Relaxed structures: RuCo2NiSi8

Shear strain was applied to RuCo2NiSi8 between [001] and [010]. The strain is the decrease of the right angle between them, in hundredths of a radian. Indices refer to the conventional cell of the ordered crystal (Cm). Only the atoms relaxed in the strained cells.

RuCo2NiSi8 (Cm), unstable to distortion according to a learned potential, relaxed in r2SCAN (VASP):
{"group": "Cm", "cell": {"a": 12.725, "b": 3.779, "c": 6.658, "beta": 99.17}, "sites": [["Co", "2a", 0.0028, 0, 0.0095], ["Co", "2a", 0.2502, 0.5, 0.2471], ["Ni", "2a", 0.4968, 0, 0.4978], ["Ru", "2a", 0.25, 0, 0.7451], ["Si", "2a", 0.0571, 0, 0.6928], ["Si", "2a", 0.0654, 0.5, 0.1869], ["Si", "2a", 0.1814, 0.5, 0.5436], ["Si", "2a", 0.1863, 0, 0.0703], ["Si", "2a", 0.3118, 0, 0.4218], ["Si", "2a", 0.3202, 0.5, 0.9524], ["Si", "2a", 0.4347, 0.5, 0.3102], ["Si", "2a", 0.4433, 0, 0.8224]]}

RuCo2NiSi8 (Cm), +2.25% shear strain between [001] and [010], relaxed in r2SCAN (VASP):
12
Lattice="0.9958 -1.8785 6.2797 1.0384 1.9014 6.2797 -6.6585 -0.0749 0.0027" pbc="T T T"
Si -4.46 -0.034 0.822
Si 0.048 -0.027 2.258
Co -4.505 -0.049 3.139
Si -2.39 -0.009 4.003
Si -4.531 -0.066 5.46
Ni -2.321 -0.023 6.321
Si -0.05 0.012 6.992
Si -2.45 -0.045 8.644
Ru -0.17 -0.008 9.421
Si -4.534 -0.03 10.223
Si -0.129 -0.009 11.844
Co -4.567 -0.051 12.527

RuCo2NiSi8 (Cm), +2.25% shear strain between [001] and [010], relaxed in PBEsol (VASP):
12
Lattice="0.998 -1.8784 6.2774 1.0406 1.9014 6.2774 -6.6526 -0.0749 -0.0006" pbc="T T T"
Si -4.454 -0.034 0.818
Si 0.045 -0.027 2.263
Co -4.501 -0.048 3.136
Si -2.385 -0.01 3.995
Si -4.523 -0.066 5.457
Ni -2.313 -0.022 6.315
Si -0.047 0.011 6.991
Si -2.442 -0.044 8.637
Ru -0.168 -0.008 9.416
Si -4.529 -0.03 10.218
Si -0.12 -0.009 11.836
Co -4.555 -0.051 12.521

RuCo2NiSi8 (Cm), +4.5% shear strain between [001] and [010], relaxed in r2SCAN (VASP):
12
Lattice="0.9745 -1.867 6.2797 1.0596 1.9128 6.2797 -6.6585 -0.1497 0.0027" pbc="T T T"
Si -4.458 -0.068 0.823
Si 0.046 -0.053 2.256
Co -4.505 -0.096 3.14
Si -2.388 -0.02 4.003
Si -4.533 -0.132 5.459
Ni -2.321 -0.045 6.32
Si -0.049 0.024 6.993
Si -2.45 -0.089 8.643
Ru -0.17 -0.016 9.42
Si -4.532 -0.06 10.226
Si -0.13 -0.018 11.842
Co -4.567 -0.102 12.527

RuCo2NiSi8 (Cm), +4.5% shear strain between [001] and [010], relaxed in PBEsol (VASP):
12
Lattice="0.9768 -1.867 6.2774 1.0618 1.9128 6.2774 -6.6526 -0.1497 -0.0006" pbc="T T T"
Si -4.452 -0.068 0.819
Si 0.042 -0.053 2.26
Co -4.502 -0.095 3.136
Si -2.383 -0.021 3.996
Si -4.525 -0.131 5.456
Ni -2.314 -0.044 6.315
Si -0.046 0.023 6.992
Si -2.442 -0.086 8.636
Ru -0.166 -0.018 9.416
Si -4.527 -0.061 10.22
Si -0.122 -0.017 11.835
Co -4.555 -0.102 12.521

RuCo2NiSi8 (Cm), +6.75% shear strain between [001] and [010], relaxed in r2SCAN (VASP):
12
Lattice="0.9533 -1.8555 6.2797 1.0809 1.9243 6.2797 -6.6585 -0.2246 0.0027" pbc="T T T"
Si -4.456 -0.102 0.826
Si 0.042 -0.077 2.253
Co -4.507 -0.143 3.14
Si -2.387 -0.033 4.003
Si -4.536 -0.197 5.457
Ni -2.322 -0.068 6.319
Si -0.047 0.035 6.994
Si -2.45 -0.13 8.642
Ru -0.168 -0.025 9.421
Si -4.529 -0.092 10.229
Si -0.132 -0.027 11.841
Co -4.566 -0.153 12.528

RuCo2NiSi8 (Cm), +6.75% shear strain between [001] and [010], relaxed in PBEsol (VASP):
12
Lattice="0.9555 -1.8555 6.2774 1.0831 1.9243 6.2774 -6.6526 -0.2246 -0.0006" pbc="T T T"
Si -4.45 -0.102 0.822
Si 0.039 -0.078 2.257
Co -4.503 -0.142 3.136
Si -2.381 -0.034 3.996
Si -4.528 -0.196 5.454
Ni -2.315 -0.067 6.313
Si -0.045 0.033 6.994
Si -2.442 -0.127 8.634
Ru -0.164 -0.027 9.416
Si -4.524 -0.093 10.224
Si -0.124 -0.026 11.833
Co -4.554 -0.153 12.523
